BaLuTe2 (R-3m)

This crystal was built from BaLaTe2 (R-3m) by replacing La by Lu.

Our DFT code relaxed the cell in r2SCAN, with our DFT code's soft PAW datasets, plane waves to 500 eV, Gaussian smearing of 0.1 eV. A copy was also relaxed with PBEsol (our DFT code).

Computing times, on virtual CPUs of a shared AMD EPYC server
Method | k-points | One run
r2SCAN (our DFT code) | 10×10×10 | 84 s on 1 CPU
PBEsol (our DFT code) | 10×10×10 | 42 s on 1 CPU
MS2 (GPAW) | 10×10×10 | not given
HSE06 (our DFT code) | 8×8×8 | 35 s on 8 CPUs
HISS+SOC (our DFT code) | 8×8×8 | 2.4 min on 16 CPUs
One run is the wall time to compute the 4-atom cell from scratch, at fixed geometry with those k-points, plus any analysis of its bands, orbitals and charges, which differs between methods.

The plasma energy is the unscreened one, from the bands' slopes on the Fermi surface, which was sampled on a fine grid of its own, and not on the k-mesh. It is not the plasmon's energy, which is shifted by transitions between bands. Among metals that have been measured, Drude fits to optical data mostly come within 10% of such values for simple and noble metals. They are up to about 40% lower for transition metals and their compounds, and lower still for strongly correlated ones. The mean over directions is a root mean square. The resistivity is only the part that phonons cause in a perfect, ordered crystal, by the Boltzmann equation with harmonic phonons and no thermal expansion. In tests, half of 74 compounds measured 1.1 to 2 times r2SCAN's value, or 1.2 to 2.1 times PBEsol's, in part from their defects. A quarter measured more, carbides often several times as much, and a few about a third less than was computed. The mean over directions is the inverse of the mean conductivity, and is near a polycrystal's value.

The crystal is trigonal (R-3m). Its primitive cell in extended XYZ format, in Å:
4
Lattice="2.2506 3.8982 0 -2.2506 3.8982 0 0 -2.5988 7.7719" pbc="T T T"
Te 0 0 5.512
Te 0 5.198 2.26
Ba 0 0 0
Lu 0 2.599 3.886

Property | r2SCAN | PBEsol
Formation energy (eV/atom) | −1.685 | −1.467
Volume per atom (Å³) | 34.09 | 32.59
Resistivity from phonons at 300 K (mean over directions), in μΩ cm | 26.0 | 24.4
Drude plasma energy (mean over directions), in eV | 3.90 | 3.99

It has no band gap in r2SCAN. It has none in HSE06 or HISS+SOC either.

At 0 K, r2SCAN finds no imaginary vibration in a supercell of 108 atoms.